Relaxed structures: InGaPSb

Films of InGaPSb with (100) faces were cut to different thicknesses. Each has the bulk's composition, and bare surfaces. Indices refer to the conventional cell of the ordered crystal (Pmm2). On the tetragonal axes of the simpler crystal in which Ga and In aren't told apart, (100) is of the type {100}. The in-plane lattice was held at the bulk's, and all atoms relaxed.

InGaPSb (Pmm2), relaxed in r2SCAN:
{"group": "Pmm2", "cell": {"a": 4.226, "b": 4.251, "c": 12.072}, "sites": [["Ga", "1a", 0, 0, 0.4914], ["Ga", "1d", 0.5, 0.5, 0.2842], ["In", "1a", 0, 0, 0.0084], ["In", "1d", 0.5, 0.5, 0.7144], ["P", "1b", 0, 0.5, 0.389], ["P", "1c", 0.5, 0, 0.5937], ["Sb", "1b", 0, 0.5, 0.8624], ["Sb", "1c", 0.5, 0, 0.1566]]}

InGaPSb (Pmm2), relaxed in PBEsol:
{"group": "Pmm2", "cell": {"a": 4.206, "b": 4.241, "c": 12.015}, "sites": [["Ga", "1a", 0, 0, 0.4913], ["Ga", "1d", 0.5, 0.5, 0.2848], ["In", "1a", 0, 0, 0.0081], ["In", "1d", 0.5, 0.5, 0.7136], ["P", "1b", 0, 0.5, 0.3893], ["P", "1c", 0.5, 0, 0.5936], ["Sb", "1b", 0, 0.5, 0.8623], ["Sb", "1c", 0.5, 0, 0.1568]]}

InGaPSb (Pmm2), relaxed in r2SCAN+rVV10:
{"group": "Pmm2", "cell": {"a": 4.209, "b": 4.234, "c": 12.018}, "sites": [["Ga", "1a", 0, 0, 0.4913], ["Ga", "1d", 0.5, 0.5, 0.2844], ["In", "1a", 0, 0, 0.0084], ["In", "1d", 0.5, 0.5, 0.7142], ["P", "1b", 0, 0.5, 0.3891], ["P", "1c", 0.5, 0, 0.5935], ["Sb", "1b", 0, 0.5, 0.8623], ["Sb", "1c", 0.5, 0, 0.1567]]}

The (100) surface of InGaPSb (Pmm2), 6.3 Å film, relaxed in r2SCAN:
12
Lattice="12.073 0 0 0 4.2509 0 0 0 17.2058" pbc="T T F"
Sb 10.186 0 6.081
P 4.939 0 6.441
In 3.616 2.125 6.85
Ga 8.923 2.125 6.936
Ga 5.964 0 8.603
In 11.581 0 8.603
Sb 1.37 2.125 8.603
P 7.264 2.125 8.603
Ga 8.923 2.125 10.27
In 3.616 2.125 10.355
P 4.939 0 10.765
Sb 10.186 0 11.125

The (100) surface of InGaPSb (Pmm2), 6.3 Å film, relaxed in PBEsol:
12
Lattice="12.0153 0 0 0 4.2409 0 0 0 17.2058" pbc="T T F"
Sb 10.147 0 6.073
P 4.932 0 6.433
In 3.626 2.12 6.896
Ga 8.892 2.12 6.967
Ga 5.913 0 8.603
In 11.438 0 8.603
Sb 1.355 2.12 8.603
P 7.216 2.12 8.603
Ga 8.892 2.12 10.238
In 3.626 2.12 10.31
P 4.932 0 10.773
Sb 10.147 0 11.132

The (100) surface of InGaPSb (Pmm2), 6.3 Å film, relaxed in r2SCAN+rVV10:
12
Lattice="12.018 0 0 0 4.2342 0 0 0 17.2058" pbc="T T F"
Sb 10.146 0 6.08
P 4.922 0 6.439
In 3.596 2.117 6.855
Ga 8.883 2.117 6.937
Ga 5.935 0 8.603
In 11.517 0 8.603
Sb 1.358 2.117 8.603
P 7.23 2.117 8.603
Ga 8.883 2.117 10.269
In 3.596 2.117 10.351
P 4.922 0 10.766
Sb 10.146 0 11.126

The (100) surface of InGaPSb (Pmm2), 10.5 Å film, relaxed in r2SCAN:
20
Lattice="12.073 0 0 0 4.2509 0 0 0 21.4116" pbc="T T F"
Sb 9.984 0 6.043
P 5.179 0 6.551
In 3.865 2.125 6.897
Ga 8.87 2.125 7.101
In 11.759 0 8.266
Sb 1.497 2.125 8.361
Ga 6.046 0 8.753
P 7.301 2.125 8.829
P 4.648 0 10.706
Sb 10.312 0 10.706
In 3.129 2.125 10.706
Ga 8.746 2.125 10.706
P 7.301 2.125 12.583
Ga 6.046 0 12.659
In 11.759 0 13.146
Sb 1.497 2.125 13.05
Ga 8.87 2.125 14.311
In 3.865 2.125 14.515
P 5.179 0 14.861
Sb 9.984 0 15.369

The (100) surface of InGaPSb (Pmm2), 10.5 Å film, relaxed in PBEsol:
20
Lattice="12.0153 0 0 0 4.2409 0 0 0 21.4116" pbc="T T F"
Sb 9.941 0 6.059
P 5.168 0 6.561
In 3.858 2.12 6.936
Ga 8.835 2.12 7.129
In 11.699 0 8.277
Sb 1.485 2.12 8.374
Ga 6.01 0 8.767
P 7.252 2.12 8.841
P 4.612 0 10.706
Sb 10.265 0 10.706
In 3.11 2.12 10.706
Ga 8.706 2.12 10.706
Ga 6.01 0 12.645
P 7.252 2.12 12.571
Sb 1.485 2.12 13.038
In 11.699 0 13.135
Ga 8.835 2.12 14.282
In 3.858 2.12 14.476
P 5.168 0 14.85
Sb 9.941 0 15.353

The (100) surface of InGaPSb (Pmm2), 10.5 Å film, relaxed in r2SCAN+rVV10:
20
Lattice="12.018 0 0 0 4.2342 0 0 0 21.4116" pbc="T T F"
Sb 9.936 0 6.048
P 5.17 0 6.555
In 3.853 2.117 6.91
Ga 8.825 2.117 7.11
In 11.701 0 8.269
Sb 1.489 2.117 8.366
Ga 6.017 0 8.762
P 7.265 2.117 8.839
P 4.619 0 10.706
Sb 10.271 0 10.706
In 3.105 2.117 10.706
Ga 8.711 2.117 10.706
Ga 6.017 0 12.65
P 7.265 2.117 12.573
Sb 1.489 2.117 13.045
In 11.701 0 13.143
Ga 8.825 2.117 14.301
In 3.853 2.117 14.502
P 5.17 0 14.856
Sb 9.936 0 15.363

The (100) surface of InGaPSb (Pmm2), 14.7 Å film, relaxed in r2SCAN:
28
Lattice="12.073 0 0 0 4.2509 0 0 0 25.6174" pbc="T T F"
Sb 9.956 0 6.009
P 5.214 0 6.606
In 3.89 2.125 6.896
Ga 8.895 2.125 7.134
In 11.747 0 8.218
Sb 1.503 2.125 8.317
Ga 6.126 0 8.786
P 7.351 2.125 8.895
Sb 10.237 0 10.64
In 3.273 2.125 10.59
P 4.751 0 10.74
Ga 8.689 2.125 10.854
Ga 6.014 0 12.809
In 11.953 0 12.809
Sb 1.616 2.125 12.809
P 7.31 2.125 12.809
Ga 8.689 2.125 14.764
P 4.751 0 14.877
Sb 10.237 0 14.978
In 3.273 2.125 15.027
P 7.351 2.125 16.722
Ga 6.126 0 16.832
Sb 1.503 2.125 17.3
In 11.747 0 17.399
Ga 8.895 2.125 18.483
In 3.89 2.125 18.721
P 5.214 0 19.012
Sb 9.956 0 19.608

The (100) surface of InGaPSb (Pmm2), 14.7 Å film, relaxed in PBEsol:
28
Lattice="12.0153 0 0 0 4.2409 0 0 0 25.6174" pbc="T T F"
Sb 9.914 0 6.026
P 5.196 0 6.63
In 3.877 2.12 6.953
Ga 8.866 2.12 7.167
In 11.676 0 8.242
Sb 1.481 2.12 8.342
Ga 6.101 0 8.807
P 7.313 2.12 8.916
In 3.261 2.12 10.588
P 4.723 0 10.747
Sb 10.188 0 10.655
Ga 8.647 2.12 10.87
Ga 5.978 0 12.809
In 11.909 0 12.809
Sb 1.621 2.12 12.809
P 7.261 2.12 12.809
Ga 8.647 2.12 14.747
P 4.723 0 14.87
Sb 10.188 0 14.963
In 3.261 2.12 15.029
P 7.313 2.12 16.701
Ga 6.101 0 16.811
Sb 1.481 2.12 17.275
In 11.676 0 17.375
Ga 8.866 2.12 18.451
In 3.877 2.12 18.664
P 5.196 0 18.987
Sb 9.914 0 19.591

The (100) surface of InGaPSb (Pmm2), 14.7 Å film, relaxed in r2SCAN+rVV10:
28
Lattice="12.018 0 0 0 4.2342 0 0 0 25.6174" pbc="T T F"
Sb 9.912 0 6.02
P 5.2 0 6.616
In 3.873 2.117 6.916
Ga 8.857 2.117 7.15
In 11.685 0 8.235
Sb 1.491 2.117 8.334
Ga 6.101 0 8.797
P 7.319 2.117 8.91
In 3.257 2.117 10.592
P 4.728 0 10.745
Sb 10.19 0 10.65
Ga 8.649 2.117 10.865
Ga 5.982 0 12.809
In 11.903 0 12.809
Sb 1.615 2.117 12.809
P 7.27 2.117 12.809
Ga 8.649 2.117 14.752
P 4.728 0 14.873
Sb 10.19 0 14.967
In 3.257 2.117 15.025
P 7.319 2.117 16.708
Ga 6.101 0 16.821
Sb 1.491 2.117 17.284
In 11.685 0 17.383
Ga 8.857 2.117 18.467
In 3.873 2.117 18.701
P 5.2 0 19.001
Sb 9.912 0 19.597

The (100) surface of InGaPSb (Pmm2), 18.9 Å film, relaxed in r2SCAN:
36
Lattice="12.073 0 0 0 4.2509 0 0 0 29.8232" pbc="T T F"
Sb 9.913 0 6.009
P 5.259 0 6.638
In 3.93 2.125 6.893
Ga 8.882 2.125 7.165
In 11.759 0 8.171
Sb 1.518 2.125 8.269
Ga 6.138 0 8.833
P 7.362 2.125 8.952
Sb 10.266 0 10.606
In 3.26 2.125 10.569
P 4.744 0 10.774
Ga 8.73 2.125 10.895
Ga 6.068 0 12.816
In 11.946 0 12.789
Sb 1.622 2.125 12.799
P 7.336 2.125 12.853
P 4.864 0 14.912
Sb 10.143 0 14.912
In 3.424 2.125 14.912
Ga 8.593 2.125 14.912
Ga 6.068 0 17.007
In 11.946 0 17.034
Sb 1.622 2.125 17.024
P 7.336 2.125 16.97
Ga 8.73 2.125 18.928
P 4.744 0 19.05
Sb 10.266 0 19.218
In 3.26 2.125 19.254
P 7.362 2.125 20.871
Ga 6.138 0 20.99
Sb 1.518 2.125 21.555
In 11.759 0 21.652
Ga 8.882 2.125 22.658
In 3.93 2.125 22.93
P 5.259 0 23.185
Sb 9.913 0 23.815

The (100) surface of InGaPSb (Pmm2), 18.9 Å film, relaxed in PBEsol:
36
Lattice="12.0153 0 0 0 4.2409 0 0 0 29.8232" pbc="T T F"
Sb 9.864 0 6.039
P 5.247 0 6.676
In 3.922 2.12 6.961
Ga 8.848 2.12 7.214
In 11.692 0 8.198
Sb 1.499 2.12 8.299
Ga 6.111 0 8.871
P 7.321 2.12 8.992
Sb 10.221 0 10.625
In 3.242 2.12 10.58
P 4.711 0 10.795
Ga 8.693 2.12 10.925
Ga 6.037 0 12.822
In 11.894 0 12.802
Sb 1.619 2.12 12.813
P 7.292 2.12 12.863
P 4.846 0 14.912
Sb 10.089 0 14.912
In 3.42 2.12 14.912
Ga 8.543 2.12 14.912
Ga 6.037 0 17.002
In 11.894 0 17.021
Sb 1.619 2.12 17.011
P 7.292 2.12 16.96
Ga 8.693 2.12 18.898
P 4.711 0 19.028
Sb 10.221 0 19.199
In 3.242 2.12 19.243
P 7.321 2.12 20.831
Ga 6.111 0 20.952
Sb 1.499 2.12 21.524
In 11.692 0 21.625
Ga 8.848 2.12 22.609
In 3.922 2.12 22.862
P 5.247 0 23.147
Sb 9.864 0 23.784

The (100) surface of InGaPSb (Pmm2), 18.9 Å film, relaxed in r2SCAN+rVV10:
36
Lattice="12.018 0 0 0 4.2342 0 0 0 29.8232" pbc="T T F"
Sb 9.865 0 6.031
P 5.25 0 6.659
In 3.917 2.117 6.924
Ga 8.839 2.117 7.193
In 11.699 0 8.192
Sb 1.508 2.117 8.29
Ga 6.111 0 8.858
P 7.329 2.117 8.981
Sb 10.225 0 10.622
In 3.238 2.117 10.581
P 4.716 0 10.788
Ga 8.695 2.117 10.916
Ga 6.039 0 12.819
In 11.893 0 12.803
Sb 1.617 2.117 12.811
P 7.298 2.117 12.859
P 4.849 0 14.912
Sb 10.088 0 14.912
In 3.416 2.117 14.912
Ga 8.545 2.117 14.912
Ga 6.039 0 17.004
In 11.893 0 17.02
Sb 1.617 2.117 17.012
P 7.298 2.117 16.964
Ga 8.695 2.117 18.907
P 4.716 0 19.035
Sb 10.225 0 19.201
In 3.238 2.117 19.242
P 7.329 2.117 20.842
Ga 6.111 0 20.966
Sb 1.508 2.117 21.533
In 11.699 0 21.631
Ga 8.839 2.117 22.63
In 3.917 2.117 22.9
P 5.25 0 23.164
Sb 9.865 0 23.793
